Crystal record: Dy4Ni3Bi8 (P-4m2)

The starting structure is Materials Project mp-1225392.

VASP relaxed the atoms and the lattice in PBE, with PBE PAW potentials (Ni_pv, Dy_3, Bi), a 520 eV cutoff, Gaussian smearing of 0.1 eV and 6×6×2 k-points along the computed cell's own vectors. The spins are collinear and spin–orbit coupling is left out, so no moment has an orbital part. An atom's moment is the part within a sphere round it, so the atoms' moments needn't add up to the cell's.

Computing times, on virtual CPUs of a shared Intel Xeon server
Method | k-points | Work | Runs | Total CPU time
PBE (VASP) | 6×6×2 | 1 cell of 15 atoms, relaxed | 5 | 4.3 h
A total includes any relaxation, mostly from another method's geometry, and further runs for band edges, spin states, other properties or references, whose cells and meshes can differ.

The 4f electrons of Dy are frozen in the core, as in Dy³⁺, so no computed moment includes theirs. By Hund's rules the free ion has 10 μB, from spin and orbit together, and a crystal's field can lower that. The PBE formation energy is against the pure elements, each relaxed by the same method, and has no fitted corrections. In a test on known compounds, such values lay typically 0.05 eV per atom from measured enthalpies, and over 0.18 in one case of ten. It doesn't show whether the crystal is stable against other compounds.

The crystal is tetragonal (P-4m2). Its 15-atom cell in extended XYZ format, in Å:
15
Lattice="4.53 0 0 0 4.53 0 0 0 18.7677" pbc="T T T"
Ni 2.265 2.265 9.384
Ni 0 0 0
Ni 0 0 9.384
Dy 2.265 0 7.291
Dy 2.265 0 16.702
Dy 0 2.265 2.065
Dy 0 2.265 11.476
Bi 2.265 0 1.327
Bi 2.265 0 10.808
Bi 0 2.265 7.96
Bi 0 2.265 17.44
Bi 2.265 2.265 4.671
Bi 2.265 2.265 14.097
Bi 0 0 4.67
Bi 0 0 14.098

Spin moments in μB, without the 4f electrons of Dy, in the same order of atoms:
PBE: 0.00 0.00 0.00 0.00 0.00 0.00 0.00 0.00 0.00 0.00 0.00 0.00 0.00 0.00 0.00

Net spin moment of the 15-atom cell, without the 4f electrons of Dy: PBE gives 0.00 μB
Formation energy: PBE gives −0.477 eV/atom
Volume: PBE gives 25.68 Å³ per atom

In PBE the state given has no atom with a moment of 0.1 μB or more, and no gap or one of under 0.1 eV. Its spins started with sizes of 1.5 μB on Ni. The crystal was first relaxed from a start with parallel spins, and two other patterns of signs were then tried at that geometry. Both ended with much the same moments as the first. An order that wasn't tried may lie lower. The relaxation kept the symmetry of the atoms and their starting spins. Any distortions of under 0.02 Å were then averaged out.